Relaxed structures: Na2TiCrSe4

In Na2TiCrSe4, every Se atom was replaced by S or Te. Each began in the structure of Na2TiCrSe4, and the atoms and the lattice relaxed within its symmetry.

Na2TiCrSe4 (P2/m), spin-polarized, relaxed in r2SCAN+rVV10 (our DFT code):
{"group": "P2/m", "cell": {"a": 6.559, "b": 3.764, "c": 7.098, "beta": 107.85}, "sites": [["Cr", "1f", 0, 0.5, 0.5], ["Na", "1a", 0, 0, 0], ["Na", "1e", 0.5, 0.5, 0], ["Se", "2m", 0.2316, 0, 0.7076], ["Se", "2n", 0.2584, 0.5, 0.289], ["Ti", "1g", 0.5, 0, 0.5]]}

Na2TiCrSe4 (P2/m), spin-polarized, relaxed in TM (VASP):
{"group": "P2/m", "cell": {"a": 6.512, "b": 3.727, "c": 7.102, "beta": 107.41}, "sites": [["Cr", "1f", 0, 0.5, 0.5], ["Na", "1a", 0, 0, 0], ["Na", "1e", 0.5, 0.5, 0], ["Se", "2m", 0.231, 0, 0.7068], ["Se", "2n", 0.2574, 0.5, 0.2884], ["Ti", "1g", 0.5, 0, 0.5]]}

Na2TiCrSe4 (P2/m), spin-polarized, relaxed in HSE06 (our DFT code):
{"group": "P2/m", "cell": {"a": 6.59, "b": 3.789, "c": 7.188, "beta": 107.86}, "sites": [["Cr", "1f", 0, 0.5, 0.5], ["Na", "1a", 0, 0, 0], ["Na", "1e", 0.5, 0.5, 0], ["Se", "2m", 0.228, 0, 0.7046], ["Se", "2n", 0.2582, 0.5, 0.2925], ["Ti", "1g", 0.5, 0, 0.5]]}

Na2TiCrS4 (P2/m), spin-polarized, relaxed in PBEsol (our DFT code) (doubtful):
{"group": "P2/m", "cell": {"a": 6.0, "b": 3.506, "c": 6.91, "beta": 107.22}, "sites": [["Cr", "1f", 0, 0.5, 0.5], ["Na", "1a", 0, 0, 0], ["Na", "1e", 0.5, 0.5, 0], ["S", "2m", 0.2268, 0, 0.7031], ["S", "2n", 0.2572, 0.5, 0.2913], ["Ti", "1g", 0.5, 0, 0.5]]}

Na2TiCrS4 (P2/m), spin-polarized, relaxed in HSE06 (our DFT code):
{"group": "P2/m", "cell": {"a": 6.274, "b": 3.61, "c": 6.845, "beta": 107.9}, "sites": [["Cr", "1f", 0, 0.5, 0.5], ["Na", "1a", 0, 0, 0], ["Na", "1e", 0.5, 0.5, 0], ["S", "2m", 0.227, 0, 0.703], ["S", "2n", 0.2585, 0.5, 0.2942], ["Ti", "1g", 0.5, 0, 0.5]]}

Na2TiCrTe4 (P2/m), spin-polarized, relaxed in PBEsol (our DFT code):
{"group": "P2/m", "cell": {"a": 7.006, "b": 3.987, "c": 7.733, "beta": 107.08}, "sites": [["Cr", "1f", 0, 0.5, 0.5], ["Na", "1a", 0, 0, 0], ["Na", "1e", 0.5, 0.5, 0], ["Te", "2m", 0.2296, 0, 0.7023], ["Te", "2n", 0.2588, 0.5, 0.2927], ["Ti", "1g", 0.5, 0, 0.5]]}

Na2TiCrTe4 (P2/m), spin-polarized, relaxed in r2SCAN+rVV10 (our DFT code):
{"group": "P2/m", "cell": {"a": 7.09, "b": 4.066, "c": 7.691, "beta": 107.77}, "sites": [["Cr", "1f", 0, 0.5, 0.5], ["Na", "1a", 0, 0, 0], ["Na", "1e", 0.5, 0.5, 0], ["Te", "2m", 0.2317, 0, 0.7073], ["Te", "2n", 0.2584, 0.5, 0.2888], ["Ti", "1g", 0.5, 0, 0.5]]}

Na2TiCrTe4 (P2/m), spin-polarized, relaxed in TM (VASP):
{"group": "P2/m", "cell": {"a": 7.031, "b": 3.993, "c": 7.664, "beta": 107.53}, "sites": [["Cr", "1f", 0, 0.5, 0.5], ["Na", "1a", 0, 0, 0], ["Na", "1e", 0.5, 0.5, 0], ["Te", "2m", 0.2303, 0, 0.7062], ["Te", "2n", 0.2564, 0.5, 0.2891], ["Ti", "1g", 0.5, 0, 0.5]]}

Na2TiCrTe4 (P2/m), spin-polarized, relaxed in HSE06 (our DFT code):
{"group": "P2/m", "cell": {"a": 7.115, "b": 4.092, "c": 7.787, "beta": 107.69}, "sites": [["Cr", "1f", 0, 0.5, 0.5], ["Na", "1a", 0, 0, 0], ["Na", "1e", 0.5, 0.5, 0], ["Te", "2m", 0.2286, 0, 0.7039], ["Te", "2n", 0.2583, 0.5, 0.2921], ["Ti", "1g", 0.5, 0, 0.5]]}

Na2TiCrS4 (P2/m), held on the lattice of Na2TiCrSe4, spin-polarized, relaxed in r2SCAN (our DFT code):
{"group": "P2/m", "cell": {"a": 6.602, "b": 3.772, "c": 7.144, "beta": 107.71}, "sites": [["Cr", "1f", 0, 0.5, 0.5], ["Na", "1a", 0, 0, 0], ["Na", "1e", 0.5, 0.5, 0], ["S", "2m", 0.225, 0, 0.6926], ["S", "2n", 0.2655, 0.5, 0.3064], ["Ti", "1g", 0.5, 0, 0.5]]}

Na2TiCrS4 (P2/m), held on the lattice of Na2TiCrSe4, spin-polarized, relaxed in PBEsol (our DFT code):
{"group": "P2/m", "cell": {"a": 6.495, "b": 3.719, "c": 7.13, "beta": 107.34}, "sites": [["Cr", "1f", 0, 0.5, 0.5], ["Na", "1a", 0, 0, 0], ["Na", "1e", 0.5, 0.5, 0], ["S", "2m", 0.2271, 0, 0.6869], ["S", "2n", 0.2649, 0.5, 0.3072], ["Ti", "1g", 0.5, 0, 0.5]]}

Na2TiCrS4 (P2/m), held on the lattice of Na2TiCrSe4, spin-polarized, relaxed in HSE06 (our DFT code):
{"group": "P2/m", "cell": {"a": 6.591, "b": 3.788, "c": 7.189, "beta": 107.85}, "sites": [["Cr", "1f", 0, 0.5, 0.5], ["Na", "1a", 0, 0, 0], ["Na", "1e", 0.5, 0.5, 0], ["S", "2m", 0.2223, 0, 0.6905], ["S", "2n", 0.2635, 0.5, 0.3084], ["Ti", "1g", 0.5, 0, 0.5]]}
